Crystal record: ZrNb7 (P2/m)

The starting structure is that of Nb (Im-3m), with 1/8 of the Nb replaced by Zr in one ordered arrangement.

We optimised the atoms and lattice with plane-wave PBEsol in GPAW, keeping the symmetry. For comparison we relaxed it with the machine-learned potential SevenNet-0.

Computing times, on virtual CPUs of a shared server
Method | k-points | One run
PBEsol (GPAW) | 14×4×7 | 3.5 min on 8 CPUs
SevenNet-0 | n/a | under 1 s on 1 CPU
One run is the wall time to compute the 8-atom cell from scratch, at fixed geometry with those k-points, plus any analysis of its bands, orbitals and charges, which differs between methods.

The density of states is a broadened average over interpolated bands, and can be 20% or more from the value at the Fermi level itself. The k-mesh alone can make changes of about 3% in the density of states, so its trend here is hardly resolved.

Method | Formation energy (eV/atom) | Volume per atom (Å³) | Density of states at E_F (states/eV per atom)
PBEsol | 0.036 | 17.92 | 1.56
SevenNet-0 | 0.050 | 18.79 | n/a

It has no band gap in PBEsol, and the states at the Fermi level are mainly Nb d. The tight-binding model GFN1-xTB disagrees on the volume per atom, giving 20.36 Å³.

At 0 K, SevenNet-0 finds almost no stiffness against one strain. In PBEsol it is unstable against its elements.

data_ZrNb7
_symmetry_space_group_name_H-M 'P2/m'
_symmetry_Int_Tables_number 10
_cell_length_a 2.89
_cell_length_b 9.236
_cell_length_c 5.451
_cell_angle_alpha 90
_cell_angle_beta 99.8
_cell_angle_gamma 90
loop_
_atom_site_label
_atom_site_fract_x
_atom_site_fract_y
_atom_site_fract_z
Zr1 0.5 0 0
Nb1 0.2405 0.2567 0.2531
Nb2 0 0.5 0.5
Nb3 0.5 0.5 0
Nb4 0 0 0.5